Computed properties of Hf3TiN (Amm2)

This crystal was derived from Ti4N (Cmmm) by replacing 75% of the Ti by Hf in an ordered pattern.

The geometry is from r2SCAN (our DFT code, 500 eV cutoff) under symmetry constraints. Single-point runs followed with the hybrid HSE06 (our DFT code). Values from PBEsol (our DFT code) and the machine-learned potential PET-OMAD-S follow a separate relaxation.

Computing times, on virtual CPUs of a shared AMD EPYC server
Method | k-points | One run
r2SCAN (our DFT code) | 8×8×13 | 1.9 min on 1 CPU
r2SCAN (VASP) | 8×8×13 | not given
PBEsol (our DFT code) | 8×8×13 | 68 s on 1 CPU
r2SCAN-L (VASP) | 8×8×13 | not given
r2SCAN+rVV10+SOC (our DFT code) | 8×8×13 | 2.6 min on 2 CPUs
HSE06 (our DFT code) | 7×7×11 | 84 s on 6 CPUs
PET-OMAD-S | n/a | under 1 s on 1 CPU
One run is the wall time to compute the 5-atom cell from scratch, at fixed geometry with those k-points, plus any analysis of its bands, orbitals and charges, which differs between methods.

A machine-learned potential finds that this structure, once disturbed, distorts and gains at least 20 meV per atom. HSE06 tends to make a metal's bands too wide and its moments too large, so a GGA is often nearer to measurement. The density of states is a broadened average over interpolated bands, and can be 20% or more from the value at the Fermi level itself.

data_Hf3TiN
_symmetry_space_group_name_H-M 'Amm2'
_symmetry_Int_Tables_number 38
_cell_length_a 3.224
_cell_length_b 7.547
_cell_length_c 7.229
_cell_angle_alpha 90
_cell_angle_beta 90
_cell_angle_gamma 90
loop_
_atom_site_label
_atom_site_fract_x
_atom_site_fract_y
_atom_site_fract_z
N1 0.5 0 0.4938
Hf1 0 0.2949 0.0008
Hf2 0.5 0 0.8003
Ti1 0.5 0 0.2043

Property | r2SCAN | HSE06 | PBEsol | PET-OMAD-S
Formation energy (eV/atom) | −0.794 | n/a | −0.767 | −0.783
Volume per atom (Å³) | 17.59 | n/a | 17.17 | 17.08
Density of states within 0.4 eV of E_F (states/eV per atom) | 0.63 | 0.39 | 0.78 | n/a

It has no band gap in r2SCAN, and the states at the Fermi level are mainly Hf d and Ti d. It has none in HSE06 either.

At 0 K, PBEsol finds it unstable against strain.